Crystal record: Ba2SrFe2SnO9 (P-3m1)

Ba2SrFe2SnO9 was built from Sr3Fe2SnO9 (P-3m1) by replacing 66.7% of the Sr by Ba in an ordered pattern.

How was it computed?
We optimised the atoms and lattice with plane-wave r2SCAN in our DFT code, keeping the symmetry. For comparison we relaxed it with the hybrid HSE06 (our DFT code) and PBEsol (our DFT code).

Computing times, on virtual CPUs of a shared AMD EPYC server
Method | k-points | One run
r2SCAN (our DFT code) | 7×7×5 | 2.2 min on 1 CPU
PBEsol (our DFT code) | 7×7×5 | 85 s on 1 CPU
rMS-RPBEl (VASP) | 7×7×5 | not given
HSE06 (our DFT code) | 7×7×5 | 57 s on 16 CPUs
PBEsol+DMFT (w2dynamics) | 8×8×6 | not given
One run is the wall time to compute the 15-atom cell from scratch, at fixed geometry with those k-points, plus any analysis of its bands, orbitals and charges, which differs between methods. DMFT's k-points and times are for primitive cells, which can have fewer atoms, and one run covers its bands and all the iterations of its loop.

r2SCAN tends to overstate a metal's moments. HSE06 tends to make a metal's bands too wide and its moments too large, so a GGA is often nearer to measurement. The density of states is a broadened average over interpolated bands, and can be 20% or more from the value at the Fermi level itself. Bulk Ba2SrFe2SnO9 was computed with parallel spins. At its relaxed geometry under PBEsol, one antiparallel start ends about 175 meV per magnetic atom higher, and no other order was tried.

Where are the atoms?
The crystal is trigonal, P-3m1 (No. 164), with a = 5.620 Å, c = 6.881 Å. Its sites are O 3e (0, 1/2, 0), 6i (0.3386, 0.1693, 0.321); Fe 2d (2/3, 1/3, 0.161); Sr 1a (0, 0, 0); Ba 2d (1/3, 2/3, 0.328); Sn 1b (0, 0, 1/2).

What does the calculation predict?
Formation energy (eV/atom): r2SCAN gives −2.276, HSE06 gives −2.058, PBEsol gives −2.093
Spin moment per atom (μB): r2SCAN gives 0.53, HSE06 gives 0.53, PBEsol gives 0.52
Volume per atom (Å³): r2SCAN gives 12.55, HSE06 gives 12.56, PBEsol gives 12.32
Bulk modulus (GPa): r2SCAN gives 160, PBEsol gives 153
Density of states within 0.4 eV of E_F (states/eV per atom): r2SCAN gives 0.11, HSE06 gives 0.06, PBEsol gives 0.22

It has no band gap in r2SCAN, and the states at the Fermi level are mainly O p and Fe d. It has none in HSE06 either. Dynamical mean-field theory (PBEsol+DMFT in w2dynamics; U = 7.2 eV and J = 0.82 eV on Fe d; a static U of 8 eV on O p) describes the paramagnet at 600 K. Such results depend on U and J, and some true Mott insulators stay metals. The paramagnet is a bad metal, in which d electrons of Fe scatter too strongly to form quasiparticles, so it has no mass enhancement. It has unscreened d moments of up to 3.9 μB.

What is known of its stability?
At 0 K, PBEsol finds it unstable, with imaginary vibration at the zone centre (down to 127i cm⁻¹).